Relaxed structures: PbBAsO5

One point defect at a time was put into PbBAsO5: O vacancy (site 2 of 5); O vacancy (site 3 of 5); B interstitial. The perfect cell has 24 atoms. Its lattice was held, and the atoms relaxed.

PbBAsO5 (P31), relaxed in r2SCAN (VASP):
{"group": "P3_1", "cell": {"a": 7.163, "c": 6.942}, "sites": [["As", "3a", 0.3382, 0.264, 0.8333], ["B", "3a", 0.2402, 0.5601, 0.6448], ["O", "3a", 0.0155, 0.5339, 0.6564], ["O", "3a", 0.1498, 0.8208, 0.3578], ["O", "3a", 0.1968, 0.0609, 0.9841], ["O", "3a", 0.2884, 0.6754, 0.1178], ["O", "3a", 0.498, 0.2423, 0.6702], ["Pb", "3a", 0.3361, 0.2688, 0.3324]]}

PbBAsO5 (P31), relaxed in PBEsol (VASP):
{"group": "P3_1", "cell": {"a": 7.165, "c": 6.914}, "sites": [["As", "3a", 0.0064, 0.4093, 0.4989], ["B", "3a", 0.1085, 0.0932, 0.3572], ["O", "3a", 0.059, 0.0145, 0.5539], ["O", "3a", 0.1326, 0.3166, 0.3391], ["O", "3a", 0.1672, 0.5913, 0.6646], ["O", "3a", 0.3396, 0.155, 0.3111], ["O", "3a", 0.5292, 0.3936, 0.6783], ["Pb", "3a", 0.0016, 0.4, 0.0002]]}

A neutral O vacancy (site 2 of 5) in PbBAsO5 (P31), 24-atom cell, relaxed in r2SCAN (VASP) (doubtful: the result may have an error that comes from the set-up or the analysis):
23
Lattice="0 0 6.942 7.1631 0 0 -3.5815 6.2034 0" pbc="T T T"
O 0.782 3.622 0.001
O 1.821 1.154 0.242
Pb 0.614 6.128 0.199
O 6.893 0.013 0.81
As 1.36 2.562 1.149
B 6.679 0.559 2.133
O 0.123 1.972 2.234
O 2.535 3.093 2.2
Pb -2.048 3.604 2.3
O -0.325 5.338 2.252
O 5.26 0.77 2.389
O 3.709 5.893 3.155
As 0.683 5.909 3.572
O 3.319 0.902 4.382
Pb 1.63 2.46 4.499
B 3.713 5.642 4.477
O -0.987 3.447 4.621
O 3.654 4.265 4.857
O 0.335 0.367 5.449
As -2.119 3.684 5.811
B 0.809 0.101 6.839
O -1.869 5.082 6.815
O 4.618 2.493 6.876

A neutral O vacancy (site 2 of 5) in PbBAsO5 (P31), 24-atom cell, relaxed in PBEsol (VASP) (doubtful: the result may have an error that comes from the set-up or the analysis):
23
Lattice="0 0 6.9142 7.1647 0 0 -3.5824 6.2048 0" pbc="T T T"
O 1.817 1.165 0.217
Pb 0.602 6.147 0.203
O 6.857 0.062 0.771
As 1.352 2.577 1.149
B 6.664 0.567 2.113
O 2.546 3.092 2.209
O -0.335 5.326 2.245
O 0.118 1.971 2.258
Pb -2.041 3.601 2.294
O 5.245 0.785 2.384
O 3.686 5.859 3.102
As 0.688 5.886 3.577
O 3.32 0.868 4.429
B 3.71 5.618 4.433
Pb 1.645 2.443 4.488
O -0.942 3.488 4.595
O 3.66 4.241 4.818
O 0.347 0.357 5.393
As -2.092 3.689 5.795
B 0.796 0.114 6.794
O -1.891 5.093 6.828
O 4.67 2.479 6.867
O 0.778 3.647 6.902

A neutral O vacancy (site 3 of 5) in PbBAsO5 (P31), 24-atom cell, relaxed in r2SCAN (VASP):
23
Lattice="0 0 6.942 7.1631 0 0 -3.5815 6.2034 0" pbc="T T T"
O 1.724 1.232 0.117
O 0.781 3.786 0.315
O 6.784 0.118 0.753
As 1.372 2.527 1.215
B 6.675 0.523 2.153
O 2.679 2.822 2.226
O 0.221 1.893 2.344
Pb 4.931 3.505 2.272
O 5.267 0.895 2.465
O 3.653 5.764 3.07
As 0.566 6.005 3.404
B 3.275 5.53 4.448
O 3.437 0.917 4.515
Pb 1.531 2.399 4.629
O 1.803 5.458 4.622
O -0.809 3.669 4.69
O 3.704 4.097 4.819
O 0.293 0.284 5.379
As -2.053 3.785 5.788
Pb 4.378 0.122 6.724
B 0.712 0.119 6.757
O 4.835 2.512 6.847
O -1.98 5.109 6.911

A neutral O vacancy (site 3 of 5) in PbBAsO5 (P31), 24-atom cell, relaxed in PBEsol (VASP):
23
Lattice="0 0 6.9142 7.1647 0 0 -3.5824 6.2048 0" pbc="T T T"
O -1.984 5.109 0.006
O 1.738 1.231 0.11
O 0.753 3.797 0.306
O 6.774 0.143 0.721
As 1.355 2.534 1.216
B 6.661 0.521 2.131
O 2.662 2.838 2.248
Pb 4.919 3.501 2.267
O 5.249 0.886 2.43
O 0.201 1.885 2.358
O 3.636 5.741 3.03
As 0.555 5.989 3.406
B 3.286 5.521 4.421
O 3.435 0.924 4.519
Pb 1.543 2.393 4.609
O -0.789 3.702 4.647
O 1.818 5.468 4.631
O 3.704 4.086 4.785
O 0.34 0.273 5.33
As -2.036 3.79 5.765
B 0.724 0.124 6.722
Pb 4.386 0.129 6.712
O 4.858 2.502 6.831

A neutral B interstitial in PbBAsO5 (P31), 24-atom cell, spin-polarized, relaxed in r2SCAN (VASP):
25
Lattice="0 0 6.942 7.1631 0 0 -3.5815 6.2034 0" pbc="T T T"
O 1.669 1.168 0.15
O 0.871 3.934 0.184
O 3.334 6.044 0.866
B 1.977 1.381 1.5
O 3.239 1.73 1.893
As 0.636 3.796 1.874
Pb 4.782 3.638 2.017
B -0.184 0.355 2.217
O -0.058 5.511 2.26
O 0.965 1.252 2.414
O 5.684 1.173 2.519
O 3.536 5.507 3.182
As 4.269 0.498 3.277
O -1.189 3.62 4.317
O 1.551 5.607 4.449
O 3.423 1.284 4.497
B 3.046 5.509 4.521
Pb 1.183 2.554 4.989
O 3.302 4.128 5.095
O 0.049 0.321 5.446
As 4.926 3.781 5.604
Pb 4.315 0.245 6.632
O -1.889 5.135 6.613
B 0.695 0.072 6.742
O 5.012 2.53 6.699

A neutral B interstitial in PbBAsO5 (P31), 24-atom cell, spin-polarized, relaxed in PBEsol (VASP):
25
Lattice="0 0 6.9142 7.1647 0 0 -3.5824 6.2048 0" pbc="T T T"
O 1.713 1.138 0.137
O 0.944 3.892 0.269
O 3.309 6.088 0.812
B 1.975 1.385 1.489
O 3.234 1.743 1.917
Pb 4.783 3.659 1.985
As 0.6 3.768 1.957
B -0.219 0.382 2.172
O -0.098 5.516 2.272
O 0.937 1.286 2.384
O 5.671 1.197 2.472
O 3.511 5.515 3.119
As 4.243 0.537 3.266
O -1.181 3.592 4.283
O 3.415 1.309 4.531
B 3.059 5.524 4.477
O 1.566 5.651 4.453
Pb 1.214 2.552 4.979
O 3.289 4.133 5.04
O 0.123 0.316 5.375
As 4.916 3.748 5.571
Pb 4.333 0.202 6.637
O -1.896 5.098 6.619
B 0.717 0.064 6.691
O 4.997 2.496 6.688
